Relaxed structures: Zr3S3SeTe2

Biaxial strain was applied to Zr3S3SeTe2 in the (001) plane. Positive strain is tensile. Indices refer to the conventional cell of the ordered crystal (Cm). The atoms and the rest of the lattice relaxed, so that the only stress is the imposed one.

Zr3S3SeTe2 (Cm), relaxed in optPBE-vdW (VASP):
{"group": "Cm", "cell": {"a": 6.435, "b": 11.137, "c": 7.109, "beta": 104.29}, "sites": [["S", "2a", 0.4458, 0.5, 0.7963], ["S", "4b", 0.0625, 0.3345, 0.2203], ["Se", "2a", 0.0698, 0, 0.2703], ["Te", "4b", 0.422, 0.1691, 0.7193], ["Zr", "2a", 0.173, 0.5, 0.0075], ["Zr", "4b", 0.1702, 0.1642, 0.0204]]}

Zr3S3SeTe2 (Cm), -3% biaxial strain in the (001) plane, relaxed in r2SCAN+D3(BJ) (our DFT code):
{"group": "Cm", "cell": {"a": 6.199, "b": 10.726, "c": 7.027, "beta": 104.28}, "sites": [["S", "2a", 0.4436, 0.5, 0.792], ["S", "4b", 0.0655, 0.3345, 0.2273], ["Se", "2a", 0.0719, 0, 0.2723], ["Te", "4b", 0.4195, 0.169, 0.7146], ["Zr", "2a", 0.1717, 0.5, 0.0077], ["Zr", "4b", 0.1705, 0.1647, 0.0191]]}

Zr3S3SeTe2 (Cm), -3% biaxial strain in the (001) plane, relaxed in rVV10 (our DFT code):
{"group": "Cm", "cell": {"a": 6.254, "b": 10.829, "c": 7.034, "beta": 103.71}, "sites": [["S", "2a", 0.053, 0, 0.2076], ["S", "4b", 0.4362, 0.1651, 0.7708], ["Se", "2a", 0.4312, 0.5, 0.7219], ["Te", "4b", 0.0783, 0.3299, 0.292], ["Zr", "2a", 0.3306, 0, 0.9952], ["Zr", "4b", 0.3291, 0.3355, 0.9778]]}

Zr3S3SeTe2 (Cm), -3% biaxial strain in the (001) plane, relaxed in optPBE-vdW (VASP):
{"group": "Cm", "cell": {"a": 6.24, "b": 10.804, "c": 7.18, "beta": 103.1}, "sites": [["S", "2a", 0.4484, 0.5, 0.7967], ["S", "4b", 0.0602, 0.3343, 0.2235], ["Se", "2a", 0.0668, 0, 0.27], ["Te", "4b", 0.4254, 0.1689, 0.7165], ["Zr", "2a", 0.1712, 0.5, 0.0084], ["Zr", "4b", 0.1702, 0.1647, 0.0194]]}

Zr3S3SeTe2 (Cm), -1.5% biaxial strain in the (001) plane, relaxed in r2SCAN+D3(BJ) (our DFT code):
{"group": "Cm", "cell": {"a": 6.296, "b": 10.892, "c": 6.996, "beta": 104.71}, "sites": [["S", "2a", 0.4429, 0.5, 0.7922], ["S", "4b", 0.0657, 0.3345, 0.2256], ["Se", "2a", 0.0727, 0, 0.2723], ["Te", "4b", 0.4188, 0.169, 0.716], ["Zr", "2a", 0.1727, 0.5, 0.008], ["Zr", "4b", 0.1703, 0.1645, 0.0192]]}

Zr3S3SeTe2 (Cm), -1.5% biaxial strain in the (001) plane, relaxed in rVV10 (our DFT code):
{"group": "Cm", "cell": {"a": 6.352, "b": 10.997, "c": 6.98, "beta": 104.08}, "sites": [["S", "2a", 0.0534, 0, 0.2083], ["S", "4b", 0.4356, 0.1649, 0.7724], ["Se", "2a", 0.4308, 0.5, 0.7214], ["Te", "4b", 0.0796, 0.3298, 0.2904], ["Zr", "2a", 0.3296, 0, 0.9967], ["Zr", "4b", 0.3289, 0.3357, 0.977]]}

Zr3S3SeTe2 (Cm), -1.5% biaxial strain in the (001) plane, relaxed in optPBE-vdW (VASP):
{"group": "Cm", "cell": {"a": 6.338, "b": 10.971, "c": 7.147, "beta": 103.76}, "sites": [["S", "2a", 0.0532, 0, 0.2036], ["S", "4b", 0.4384, 0.1656, 0.7782], ["Se", "2a", 0.4313, 0.5, 0.73], ["Te", "4b", 0.0766, 0.331, 0.2817], ["Zr", "2a", 0.3278, 0, 0.992], ["Zr", "4b", 0.3299, 0.3356, 0.9803]]}

Zr3S3SeTe2 (Cm), +1.5% biaxial strain in the (001) plane, relaxed in r2SCAN+D3(BJ) (our DFT code):
{"group": "Cm", "cell": {"a": 6.487, "b": 11.224, "c": 6.917, "beta": 105.51}, "sites": [["S", "2a", 0.4423, 0.5, 0.7923], ["S", "4b", 0.0665, 0.3348, 0.2228], ["Se", "2a", 0.0735, 0, 0.273], ["Te", "4b", 0.4172, 0.1694, 0.7173], ["Zr", "2a", 0.1742, 0.5, 0.0074], ["Zr", "4b", 0.1703, 0.164, 0.0206]]}

Zr3S3SeTe2 (Cm), +1.5% biaxial strain in the (001) plane, relaxed in rVV10 (our DFT code):
{"group": "Cm", "cell": {"a": 6.545, "b": 11.332, "c": 6.863, "beta": 105.12}, "sites": [["S", "2a", 0.055, 0, 0.2093], ["S", "4b", 0.4331, 0.1644, 0.7744], ["Se", "2a", 0.4288, 0.5, 0.719], ["Te", "4b", 0.0836, 0.3292, 0.2901], ["Zr", "2a", 0.3282, 0, 0.0001], ["Zr", "4b", 0.3283, 0.3361, 0.9743]]}

Zr3S3SeTe2 (Cm), +1.5% biaxial strain in the (001) plane, relaxed in optPBE-vdW (VASP):
{"group": "Cm", "cell": {"a": 6.53, "b": 11.305, "c": 7.064, "beta": 104.8}, "sites": [["S", "2a", 0.445, 0.5, 0.7962], ["S", "4b", 0.0636, 0.3347, 0.2191], ["Se", "2a", 0.071, 0, 0.2709], ["Te", "4b", 0.4202, 0.1694, 0.7196], ["Zr", "2a", 0.1736, 0.5, 0.0063], ["Zr", "4b", 0.1704, 0.164, 0.0216]]}

Zr3S3SeTe2 (Cm), +3% biaxial strain in the (001) plane, relaxed in r2SCAN+D3(BJ) (our DFT code):
{"group": "Cm", "cell": {"a": 6.583, "b": 11.39, "c": 6.862, "beta": 105.91}, "sites": [["S", "2a", 0.4418, 0.5, 0.7921], ["S", "4b", 0.0673, 0.335, 0.222], ["Se", "2a", 0.074, 0, 0.274], ["Te", "4b", 0.416, 0.1697, 0.7169], ["Zr", "2a", 0.1748, 0.5, 0.0068], ["Zr", "4b", 0.1704, 0.1639, 0.0216]]}

Zr3S3SeTe2 (Cm), +3% biaxial strain in the (001) plane, relaxed in rVV10 (our DFT code):
{"group": "Cm", "cell": {"a": 6.641, "b": 11.499, "c": 6.774, "beta": 105.62}, "sites": [["S", "2a", 0.0557, 0, 0.2104], ["S", "4b", 0.4315, 0.1639, 0.7747], ["Se", "2a", 0.428, 0.5, 0.7164], ["Te", "4b", 0.086, 0.3288, 0.2915], ["Zr", "2a", 0.3275, 0, 0.0017], ["Zr", "4b", 0.3279, 0.3363, 0.9726]]}

Zr3S3SeTe2 (Cm), +3% biaxial strain in the (001) plane, relaxed in optPBE-vdW (VASP):
{"group": "Cm", "cell": {"a": 6.626, "b": 11.472, "c": 7.007, "beta": 105.24}, "sites": [["S", "2a", 0.0557, 0, 0.2042], ["S", "4b", 0.4353, 0.165, 0.7818], ["Se", "2a", 0.4283, 0.5, 0.728], ["Te", "4b", 0.0814, 0.3302, 0.2806], ["Zr", "2a", 0.3262, 0, 0.996], ["Zr", "4b", 0.3292, 0.3362, 0.9765]]}

Zr3S3SeTe2 (Cm), +3% biaxial strain in the (001) plane, other dimensions held, relaxed in r2SCAN+D3(BJ) (our DFT code):
{"group": "Cm", "cell": {"a": 6.584, "b": 11.39, "c": 6.974, "beta": 105.56}, "sites": [["S", "2a", 0.4429, 0.5, 0.7958], ["S", "4b", 0.0649, 0.3345, 0.2183], ["Se", "2a", 0.0733, 0, 0.2698], ["Te", "4b", 0.4185, 0.169, 0.7212], ["Zr", "2a", 0.1752, 0.5, 0.0087], ["Zr", "4b", 0.1699, 0.1639, 0.0203]]}

Zr3S3SeTe2 (Cm), +3% biaxial strain in the (001) plane, other dimensions held, relaxed in rVV10 (our DFT code):
{"group": "Cm", "cell": {"a": 6.642, "b": 11.499, "c": 6.942, "beta": 105.05}, "sites": [["S", "2a", 0.0541, 0, 0.2049], ["S", "4b", 0.4349, 0.1646, 0.7799], ["Se", "2a", 0.4288, 0.5, 0.723], ["Te", "4b", 0.0824, 0.3294, 0.2852], ["Zr", "2a", 0.3278, 0, 0.0014], ["Zr", "4b", 0.3283, 0.3362, 0.9733]]}

Zr3S3SeTe2 (Cm), +3% biaxial strain in the (001) plane, other dimensions held, relaxed in optPBE-vdW (VASP):
{"group": "Cm", "cell": {"a": 6.627, "b": 11.472, "c": 7.114, "beta": 104.81}, "sites": [["S", "2a", 0.4456, 0.5, 0.7993], ["S", "4b", 0.0622, 0.3346, 0.2147], ["Se", "2a", 0.0706, 0, 0.2678], ["Te", "4b", 0.4213, 0.1692, 0.7236], ["Zr", "2a", 0.1743, 0.5, 0.0064], ["Zr", "4b", 0.1702, 0.1638, 0.022]]}
